Relaxed structures: CdZn3S4

In CdZn3S4, every Cd atom was replaced by Mg, Hg or Pb. Each began in the structure of CdZn3S4, and the atoms and the lattice relaxed within its symmetry.

PbZn3S4 (P3m1), held on the lattice of CdZn3S4, relaxed in PBEsol:
{"group": "P3m1", "cell": {"a": 3.855, "c": 12.741}, "sites": [["Pb", "1a", 0, 0, 0.7579], ["S", "1a", 0, 0, 0.9827], ["S", "1b", "1/3", "2/3", 0.2037], ["S", "1b", "1/3", "2/3", 0.6435], ["S", "1c", "2/3", "1/3", 0.4261], ["Zn", "1b", "1/3", "2/3", 0.0247], ["Zn", "1b", "1/3", "2/3", 0.4652], ["Zn", "1c", "2/3", "1/3", 0.2463]]}
